Relaxed structures: TaNbMo2C3

One point defect at a time was put into TaNbMo2C3: C vacancy (next to 3 Mo and 3 Nb); Nb vacancy; Mo vacancy (3-fold site). The perfect cell has 28 atoms. Its lattice was held, and the atoms relaxed.

TaNbMo2C3 (R3m), relaxed in r2SCAN (VASP):
{"group": "R3m", "cell": {"a": 3.115, "c": 29.748}, "sites": [["C", "3a", 0, 0, 0.0024], ["C", "3a", 0, 0, 0.2462], ["C", "3a", 0, 0, 0.7559], ["Mo", "3a", 0, 0, 0.1223], ["Mo", "3a", 0, 0, 0.3781], ["Nb", "3a", 0, 0, 0.6226], ["Ta", "3a", 0, 0, 0.8725]]}

TaNbMo2C3 (R3m), relaxed in PBEsol (Quantum ESPRESSO):
{"group": "R3m", "cell": {"a": 3.09, "c": 29.521}, "sites": [["C", "3a", 0, 0, 0.0025], ["C", "3a", 0, 0, 0.2462], ["C", "3a", 0, 0, 0.7556], ["Mo", "3a", 0, 0, 0.1225], ["Mo", "3a", 0, 0, 0.3781], ["Nb", "3a", 0, 0, 0.6227], ["Ta", "3a", 0, 0, 0.8724]]}

A neutral C vacancy (next to 3 Mo and 3 Nb) in TaNbMo2C3 (R3m), 28-atom cell, relaxed in r2SCAN (VASP):
{"group": "R3m", "cell": {"a": 6.229, "c": 29.748}, "sites": [["C", "3a", 0, 0, 0.2447], ["C", "3a", 0, 0, 0.7522], ["C", "9b", 0.0001, 0.5001, 0.9978], ["C", "9b", 0.0008, 0.5004, 0.2462], ["C", "9b", 0.1675, 0.3351, 0.0866], ["Mo", "3a", 0, 0, 0.6214], ["Mo", "3a", 0, 0, 0.8809], ["Mo", "9b", 0.1703, 0.3405, 0.2096], ["Mo", "9b", 0.1744, 0.3488, 0.9554], ["Nb", "3a", 0, 0, 0.3774], ["Nb", "9b", 0.003, 0.5015, 0.3767], ["Ta", "3a", 0, 0, 0.1262], ["Ta", "9b", 0.0005, 0.5002, 0.1277]]}

A neutral C vacancy (next to 3 Mo and 3 Nb) in TaNbMo2C3 (R3m), 28-atom cell, relaxed in PBEsol (Quantum ESPRESSO):
{"group": "R3m", "cell": {"a": 6.181, "c": 29.521}, "sites": [["C", "3a", 0, 0, 0.245], ["C", "3a", 0, 0, 0.7522], ["C", "9b", 0.001, 0.5005, 0.2463], ["C", "9b", 0.1667, 0.3334, 0.331], ["C", "9b", 0.1675, 0.3349, 0.0866], ["Mo", "3a", 0, 0, 0.6218], ["Mo", "3a", 0, 0, 0.8805], ["Mo", "9b", 0.1699, 0.3398, 0.2096], ["Mo", "9b", 0.1735, 0.347, 0.9552], ["Nb", "3a", 0, 0, 0.3769], ["Nb", "9b", 0.0032, 0.5016, 0.3767], ["Ta", "3a", 0, 0, 0.1264], ["Ta", "9b", 0.0003, 0.5002, 0.1278]]}

A neutral Nb vacancy in TaNbMo2C3 (R3m), 28-atom cell, relaxed in r2SCAN (VASP):
{"group": "R3m", "cell": {"a": 6.229, "c": 29.748}, "sites": [["C", "3a", 0, 0, 0.2533], ["C", "3a", 0, 0, 0.4976], ["C", "3a", 0, 0, 0.7447], ["C", "9b", 0.0075, 0.5038, 0.2539], ["C", "9b", 0.1675, 0.3351, 0.0783], ["C", "9b", 0.168, 0.3361, 0.8302], ["Mo", "3a", 0, 0, 0.1194], ["Mo", "3a", 0, 0, 0.3791], ["Mo", "9b", 0.1674, 0.3349, 0.7115], ["Mo", "9b", 0.1721, 0.3442, 0.4568], ["Nb", "9b", 0.0011, 0.5005, 0.8768], ["Ta", "3a", 0, 0, 0.6287], ["Ta", "9b", 0.0075, 0.5038, 0.6258]]}

A neutral Nb vacancy in TaNbMo2C3 (R3m), 28-atom cell, relaxed in PBEsol (Quantum ESPRESSO):
{"group": "R3m", "cell": {"a": 6.181, "c": 29.521}, "sites": [["C", "3a", 0, 0, 0.2452], ["C", "3a", 0, 0, 0.7534], ["C", "3a", 0, 0, 0.9975], ["C", "9b", 0.0047, 0.5024, 0.7536], ["C", "9b", 0.1672, 0.3345, 0.3303], ["C", "9b", 0.1673, 0.3346, 0.5785], ["Mo", "3a", 0, 0, 0.6199], ["Mo", "3a", 0, 0, 0.8786], ["Mo", "9b", 0.1671, 0.3342, 0.2115], ["Mo", "9b", 0.1707, 0.3415, 0.9565], ["Nb", "9b", 0.0007, 0.5004, 0.3768], ["Ta", "3a", 0, 0, 0.1287], ["Ta", "9b", 0.0062, 0.5031, 0.1261]]}

A neutral Mo vacancy (3-fold site) in TaNbMo2C3 (R3m), 28-atom cell, relaxed in r2SCAN (VASP):
{"group": "R3m", "cell": {"a": 6.229, "c": 29.748}, "sites": [["C", "3a", 0, 0, 0.2445], ["C", "3a", 0, 0, 0.7556], ["C", "3a", 0, 0, 0.9971], ["C", "9b", 0.0014, 0.5007, 0.9977], ["C", "9b", 0.1678, 0.3357, 0.0874], ["C", "9b", 0.1718, 0.3435, 0.5762], ["Mo", "3a", 0, 0, 0.6219], ["Mo", "9b", 0.0128, 0.5064, 0.6201], ["Mo", "9b", 0.1689, 0.3379, 0.2128], ["Nb", "3a", 0, 0, 0.3759], ["Nb", "9b", 0.0034, 0.5017, 0.3775], ["Ta", "3a", 0, 0, 0.1281], ["Ta", "9b", 0.0043, 0.5021, 0.128]]}

A neutral Mo vacancy (3-fold site) in TaNbMo2C3 (R3m), 28-atom cell, relaxed in PBEsol (Quantum ESPRESSO):
{"group": "R3m", "cell": {"a": 6.181, "c": 29.521}, "sites": [["C", "3a", 0, 0, 0.2451], ["C", "3a", 0, 0, 0.7555], ["C", "3a", 0, 0, 0.9973], ["C", "9b", 0.0013, 0.5006, 0.9975], ["C", "9b", 0.1678, 0.3355, 0.0874], ["C", "9b", 0.173, 0.3461, 0.576], ["Mo", "3a", 0, 0, 0.6216], ["Mo", "9b", 0.0117, 0.5059, 0.6203], ["Mo", "9b", 0.1684, 0.3369, 0.2126], ["Nb", "3a", 0, 0, 0.3762], ["Nb", "9b", 0.0029, 0.5015, 0.3774], ["Ta", "3a", 0, 0, 0.1282], ["Ta", "9b", 0.0038, 0.5019, 0.1283]]}
